Computed properties of HfZr3O8 (P2)

This crystal was derived from HfTi3O8 (P2; itself made from TiO2 by substitution) by replacing Ti by Zr.

How was it computed?
Structure relaxed by PBEsol in the program VASP. Also run on that structure: G0W0@PBEsol (VASP). Relaxed separately: the machine-learned potential MACE-MPA-0.

Computing times, on virtual CPUs of a shared server
Method | k-points | One run
PBEsol (VASP) | 6×5×5 | 4.2 min on 1 CPU
SCAN (VASP) | 6×5×5 | 6.8 min on 2 CPUs
HSE06 (VASP) | 3×3×3 | 3 min on 12 CPUs
G0W0@PBEsol (VASP) | 3×2×2 | 22 min on 16 CPUs
MACE-MPA-0 | n/a | under 1 s on 1 CPU
One run is the wall time to compute the 12-atom cell from scratch, at fixed geometry with those k-points, plus any analysis of its bands, orbitals and charges, which differs between methods.

The G0W0@PBEsol k-mesh misses a band edge, which was reached by a step of 0.17 eV along the PBEsol bands. In PBEsol, the conduction edge lies off the points of symmetry and was only roughly located, which at times puts the electron mass 10% or more off. In PBEsol, the valence edge lies off the points of symmetry and was only roughly located, which at times puts the hole mass 10% or more off.

Where are the atoms?
The crystal is monoclinic (P2). Its primitive cell in fractional coordinates:
a, b, c = 4.965, 5.681, 5.197 Å; α, β, γ = 90°, 89.6°, 90°
O 0.7255 0.6021 0.8193
O 0.2292 0.8986 0.6755
O 0.7708 0.8986 0.3245
O 0.2745 0.6021 0.1807
O 0.7256 0.401 0.3224
O 0.2239 0.1012 0.1756
O 0.7761 0.1012 0.8244
O 0.2744 0.401 0.6776
Zr 0 0.8106 0
Zr 0.5 0.3126 0
Zr 0 0.1873 0.5
Hf 0.5 0.6837 0.5

Hf has 6 O at 2.03 to 2.16 Å; Zr has 6 O at 2.03 to 2.20 Å.

What is known of its stability?
At 0 K, MACE-MPA-0 finds no imaginary vibration in a supercell of 48 atoms.

What does the calculation predict?
Property | Method and value
Band gap (eV) | PBEsol gives 4.34, G0W0@PBEsol gives 6.10
Formation energy (eV/atom) | PBEsol gives −3.548, MACE-MPA-0 gives −3.553
Volume per atom (Å³) | PBEsol gives 12.21, MACE-MPA-0 gives 12.85
Bulk modulus (GPa) | MACE-MPA-0 gives 155
Harmonic-mean electron mass (m_e) | PBEsol gives 1.458
Harmonic-mean hole mass (m_e) | PBEsol gives 2.17

In PBEsol the gap is direct; the valence edge is mainly O p; the conduction edge is mainly Zr d.